Relaxed structures: In2GaP3

Biaxial strain was applied to In2GaP3 in the (001) plane. Positive strain is tensile. Indices refer to the conventional cell of the ordered crystal (I-4m2). The atoms and the rest of the lattice relaxed, so that the only stress is the imposed one.

In2GaP3 (I-4m2), relaxed in r2SCAN (VASP):
{"group": "I-4m2", "cell": {"a": 4.059, "c": 17.346}, "sites": [["Ga", "2a", 0, 0, 0], ["In", "4e", 0, 0, 0.3375], ["P", "2c", 0, 0.5, 0.25], ["P", "4f", 0, 0.5, 0.5744]]}

In2GaP3 (I-4m2), relaxed in LDA (GPAW):
{"group": "I-4m2", "cell": {"a": 4.018, "c": 17.104}, "sites": [["Ga", "2a", 0, 0, 0], ["In", "4e", 0, 0, 0.3371], ["P", "2c", 0, 0.5, 0.25], ["P", "4f", 0, 0.5, 0.5754]]}

In2GaP3 (I-4m2), relaxed in mBEEF (VASP):
{"group": "I-4m2", "cell": {"a": 4.059, "c": 17.428}, "sites": [["Ga", "2a", 0, 0, 0], ["In", "4e", 0, 0, 0.3371], ["P", "2c", 0, 0.5, 0.25], ["P", "4f", 0, 0.5, 0.5749]]}

In2GaP3 (I-4m2), relaxed in vdW-DF2 (SIESTA):
{"group": "I-4m2", "cell": {"a": 4.23, "c": 18.037}, "sites": [["Ga", "2a", 0, 0, 0], ["In", "4e", 0, 0, 0.3372], ["P", "2c", 0, 0.5, 0.25], ["P", "4f", 0, 0.5, 0.5751]]}

In2GaP3 (I-4m2), -0.75% biaxial strain in the (001) plane, relaxed in r2SCAN (VASP):
{"group": "I-4m2", "cell": {"a": 4.029, "c": 17.475}, "sites": [["Ga", "2a", 0, 0, 0], ["In", "4e", 0, 0, 0.3375], ["P", "2c", 0, 0.5, 0.25], ["P", "4f", 0, 0.5, 0.5743]]}

In2GaP3 (I-4m2), -0.75% biaxial strain in the (001) plane, relaxed in PBEsol (VASP):
{"group": "I-4m2", "cell": {"a": 4.015, "c": 17.392}, "sites": [["Ga", "2a", 0, 0, 0], ["In", "4e", 0, 0, 0.3375], ["P", "2c", 0, 0.5, 0.25], ["P", "4f", 0, 0.5, 0.5744]]}

In2GaP3 (I-4m2), -0.75% biaxial strain in the (001) plane, relaxed in LDA (GPAW):
{"group": "I-4m2", "cell": {"a": 3.988, "c": 17.239}, "sites": [["Ga", "2a", 0, 0, 0], ["In", "4e", 0, 0, 0.3371], ["P", "2c", 0, 0.5, 0.25], ["P", "4f", 0, 0.5, 0.5754]]}

In2GaP3 (I-4m2), -0.75% biaxial strain in the (001) plane, relaxed in mBEEF (VASP):
{"group": "I-4m2", "cell": {"a": 4.028, "c": 17.549}, "sites": [["Ga", "2a", 0, 0, 0], ["In", "4e", 0, 0, 0.3369], ["P", "2c", 0, 0.5, 0.25], ["P", "4f", 0, 0.5, 0.575]]}

In2GaP3 (I-4m2), -0.75% biaxial strain in the (001) plane, relaxed in vdW-DF2 (SIESTA):
{"group": "I-4m2", "cell": {"a": 4.198, "c": 18.151}, "sites": [["Ga", "2a", 0, 0, 0], ["In", "4e", 0, 0, 0.3372], ["P", "2c", 0, 0.5, 0.25], ["P", "4f", 0, 0.5, 0.575]]}

In2GaP3 (I-4m2), -1.5% biaxial strain in the (001) plane, relaxed in r2SCAN (VASP):
{"group": "I-4m2", "cell": {"a": 3.998, "c": 17.601}, "sites": [["Ga", "2a", 0, 0, 0], ["In", "4e", 0, 0, 0.3375], ["P", "2c", 0, 0.5, 0.25], ["P", "4f", 0, 0.5, 0.5743]]}

In2GaP3 (I-4m2), -1.5% biaxial strain in the (001) plane, relaxed in PBEsol (VASP):
{"group": "I-4m2", "cell": {"a": 3.985, "c": 17.523}, "sites": [["Ga", "2a", 0, 0, 0], ["In", "4e", 0, 0, 0.3374], ["P", "2c", 0, 0.5, 0.25], ["P", "4f", 0, 0.5, 0.5744]]}

In2GaP3 (I-4m2), -1.5% biaxial strain in the (001) plane, relaxed in LDA (GPAW):
{"group": "I-4m2", "cell": {"a": 3.958, "c": 17.374}, "sites": [["Ga", "2a", 0, 0, 0], ["In", "4e", 0, 0, 0.337], ["P", "2c", 0, 0.5, 0.25], ["P", "4f", 0, 0.5, 0.5754]]}

In2GaP3 (I-4m2), -1.5% biaxial strain in the (001) plane, relaxed in mBEEF (VASP):
{"group": "I-4m2", "cell": {"a": 3.998, "c": 17.657}, "sites": [["Ga", "2a", 0, 0, 0], ["In", "4e", 0, 0, 0.3368], ["P", "2c", 0, 0.5, 0.25], ["P", "4f", 0, 0.5, 0.575]]}

In2GaP3 (I-4m2), -1.5% biaxial strain in the (001) plane, relaxed in vdW-DF2 (SIESTA):
{"group": "I-4m2", "cell": {"a": 4.166, "c": 18.261}, "sites": [["Ga", "2a", 0, 0, 0], ["In", "4e", 0, 0, 0.3372], ["P", "2c", 0, 0.5, 0.25], ["P", "4f", 0, 0.5, 0.575]]}

In2GaP3 (I-4m2), -2.25% biaxial strain in the (001) plane, relaxed in r2SCAN (VASP):
{"group": "I-4m2", "cell": {"a": 3.968, "c": 17.727}, "sites": [["Ga", "2a", 0, 0, 0], ["In", "4e", 0, 0, 0.3375], ["P", "2c", 0, 0.5, 0.25], ["P", "4f", 0, 0.5, 0.5743]]}

In2GaP3 (I-4m2), -2.25% biaxial strain in the (001) plane, relaxed in PBEsol (VASP):
{"group": "I-4m2", "cell": {"a": 3.955, "c": 17.653}, "sites": [["Ga", "2a", 0, 0, 0], ["In", "4e", 0, 0, 0.3374], ["P", "2c", 0, 0.5, 0.25], ["P", "4f", 0, 0.5, 0.5744]]}

In2GaP3 (I-4m2), -2.25% biaxial strain in the (001) plane, relaxed in LDA (GPAW):
{"group": "I-4m2", "cell": {"a": 3.927, "c": 17.508}, "sites": [["Ga", "2a", 0, 0, 0], ["In", "4e", 0, 0, 0.337], ["P", "2c", 0, 0.5, 0.25], ["P", "4f", 0, 0.5, 0.5754]]}

In2GaP3 (I-4m2), -2.25% biaxial strain in the (001) plane, relaxed in mBEEF (VASP):
{"group": "I-4m2", "cell": {"a": 3.968, "c": 17.745}, "sites": [["Ga", "2a", 0, 0, 0], ["In", "4e", 0, 0, 0.3368], ["P", "2c", 0, 0.5, 0.25], ["P", "4f", 0, 0.5, 0.5749]]}

In2GaP3 (I-4m2), -2.25% biaxial strain in the (001) plane, relaxed in vdW-DF2 (SIESTA):
{"group": "I-4m2", "cell": {"a": 4.135, "c": 18.372}, "sites": [["Ga", "2a", 0, 0, 0], ["In", "4e", 0, 0, 0.3372], ["P", "2c", 0, 0.5, 0.25], ["P", "4f", 0, 0.5, 0.575]]}

In2GaP3 (I-4m2), -2.25% biaxial strain in the (001) plane, other dimensions held, relaxed in r2SCAN (VASP):
{"group": "I-4m2", "cell": {"a": 3.968, "c": 17.347}, "sites": [["Ga", "2a", 0, 0, 0], ["In", "4e", 0, 0, 0.3376], ["P", "2c", 0, 0.5, 0.25], ["P", "4f", 0, 0.5, 0.5742]]}

In2GaP3 (I-4m2), -2.25% biaxial strain in the (001) plane, other dimensions held, relaxed in PBEsol (VASP):
{"group": "I-4m2", "cell": {"a": 3.955, "c": 17.258}, "sites": [["Ga", "2a", 0, 0, 0], ["In", "4e", 0, 0, 0.3375], ["P", "2c", 0, 0.5, 0.25], ["P", "4f", 0, 0.5, 0.5742]]}

In2GaP3 (I-4m2), -2.25% biaxial strain in the (001) plane, other dimensions held, relaxed in LDA (GPAW):
{"group": "I-4m2", "cell": {"a": 3.927, "c": 17.104}, "sites": [["Ga", "2a", 0, 0, 0], ["In", "4e", 0, 0, 0.3371], ["P", "2c", 0, 0.5, 0.25], ["P", "4f", 0, 0.5, 0.5753]]}

In2GaP3 (I-4m2), -2.25% biaxial strain in the (001) plane, other dimensions held, relaxed in mBEEF (VASP):
{"group": "I-4m2", "cell": {"a": 3.968, "c": 17.425}, "sites": [["Ga", "2a", 0, 0, 0], ["In", "4e", 0, 0, 0.3372], ["P", "2c", 0, 0.5, 0.25], ["P", "4f", 0, 0.5, 0.5747]]}

In2GaP3 (I-4m2), -2.25% biaxial strain in the (001) plane, other dimensions held, relaxed in vdW-DF2 (SIESTA):
{"group": "I-4m2", "cell": {"a": 4.135, "c": 18.038}, "sites": [["Ga", "2a", 0, 0, 0], ["In", "4e", 0, 0, 0.3373], ["P", "2c", 0, 0.5, 0.25], ["P", "4f", 0, 0.5, 0.5749]]}
